Crystal record: Sn2VMo2Se10 (P-3m1)

Sn2VMo2Se10 was built from Sn2VMo2S10 (P-3m1; itself made from SnS2 by substitution) by replacing S by Se.

We optimised the atoms and lattice with plane-wave rVV10 in our DFT code, keeping the symmetry.

Computing times, on virtual CPUs of a shared AMD EPYC server
Method | k-points | One run
rVV10 (our DFT code) | 10×10×1 | 65 s on 2 CPUs
TM (VASP) | 10×10×1 | not given
HSE06 (VASP) | 6×6×1 | not given
PBEsol+DMFT (w2dynamics) | 10×10×1 | not given
One run is the wall time to compute the 15-atom cell from scratch, at fixed geometry with those k-points, plus any analysis of its bands, orbitals and charges, which differs between methods. DMFT's k-points and times are for primitive cells, which can have fewer atoms, and one run covers its bands and all the iterations of its loop.

A machine-learned potential finds that this structure, once disturbed, distorts and gains at least 65 meV per atom. The density of states is a broadened average over interpolated bands, and can be 20% or more from the value at the Fermi level itself. The spins were started parallel, and another order may lie lower. The geometry comes from the rVV10 functional, which tends to make lattice constants too large, by up to about 3%.

The crystal is trigonal (P-3m1). Its primitive cell in POSCAR format:
Sn2VMo2Se10
1.0
3.6539 0 0
-1.8269 3.1643 0
0 0 30.5261
Se V Mo Sn
10 1 2 2
Direct
0.3333 0.6667 0.048
0.6667 0.3333 0.1406
0.3333 0.6667 0.2433
0.6667 0.3333 0.3384
0.3333 0.6667 0.4497
0.6667 0.3333 0.5503
0.3333 0.6667 0.6616
0.6667 0.3333 0.7567
0.3333 0.6667 0.8594
0.6667 0.3333 0.952
0 0 0
0 0 0.1919
0 0 0.8081
0 0 0.3941
0 0 0.6059

Property | rVV10
Formation energy (eV/atom) | −0.308
Spin moment per atom (μB) | 0.08
Volume per atom (Å³) | 23.53
Density of states within 0.4 eV of E_F (states/eV per atom) | 0.58

It has no band gap in rVV10, and the states at the Fermi level are mainly Mo d, Se p and V d. The hybrid HSE06 in our DFT code has no result, as its electronic state failed the program's own checks. Dynamical mean-field theory (PBEsol+DMFT in w2dynamics; U = 3.2 eV and J = 0.53 eV on Mo d; U = 4.9 eV and J = 0.64 eV on V d; a static U of 3 eV on Se p) describes the paramagnet at 600 K. Such results depend on U and J, and some true Mott insulators stay metals. The paramagnet is a metal whose quasiparticles are damped, so its mass enhancement is rough. It has a mass enhancement of 2.0 and unscreened d moments of up to 1.3 μB.